Crystal record: La4PdNiO8 (C2/m)

The starting structure is that of La2NiO4 (I4/mmm), with half of the Ni replaced by Pd in one ordered arrangement.

The DFT code relaxed the cell in PBE, with the DFT code's soft PAW datasets, plane waves to 420 eV, Gaussian smearing of 0.1 eV. A copy was also relaxed with the machine-learned potential PET-OMat-S.

Computing times, on virtual CPUs of a shared Intel Xeon (Granite Rapids) server
Method | k-points | Work | Runs | Total CPU time
PBE | 9×9×4 | 4 cells of 14 atoms, relaxed | 19 | 4 h
r2SCAN+rVV10 | 9×9×4 | 4 cells of 14 atoms, fixed geometry | 12 | 83 min
HSE06 | 5×5×3 | 4 cells of 14 atoms, fixed geometry | 4 | 5 h
PET-OMat-S | n/a | 4 cells of 14 atoms, relaxed, some with phonons | 81 | 0.4 min
This crystal was computed as one of a series. A total includes any relaxation, mostly from another method's geometry, and further runs for band edges, spin states, other properties or references, whose cells and meshes can differ.

A machine-learned potential finds that this structure, once disturbed, distorts and gains at least 30 meV per atom. PBE often misses the gap of magnetic compounds like this one. The density of states is a broadened average over interpolated bands, and can be 20% or more from the value at the Fermi level itself. Bulk La4PdNiO8 was computed with parallel spins. At its relaxed geometry under PBE, the lower of two antiparallel starts ends about 90 meV per magnetic atom lower, so the moment, gap and stability given are not the ground state's.

The crystal is monoclinic (C2/m). Its primitive cell in POSCAR format:
La4PdNiO8
1.0
6.7053 -1.9648 0.4163
6.7053 1.9648 0.4163
-1.92 0 7.8773
O Ni Pd La
8 1 1 4
Direct
0.2145 0.2145 0.1907
0.8356 0.8356 0.4276
0.5 0.5 0
0.0042 0.0042 0.2538
0.1644 0.1644 0.5724
0.7855 0.7855 0.8093
0.5 0.5 0.5
0.9958 0.9958 0.7462
0 0 0.5
0 0 0
0.384 0.384 0.2295
0.6561 0.6561 0.3175
0.3439 0.3439 0.6825
0.616 0.616 0.7705

Method | Formation energy (eV/atom) | Spin moment per atom (μB) | Volume per atom (Å³) | Density of states within 0.4 eV of E_F (states/eV per atom)
PBE | −2.473 | 0.11 | 15.05 | 0.16
PET-OMat-S | n/a | n/a | 15.30 | n/a

It has no band gap in PBE, and the states at the Fermi level are mainly Ni d, O p and Pd d.

At 0 K, PET-OMat-S finds it unstable, with imaginary vibration at the zone centre (down to 226i cm⁻¹).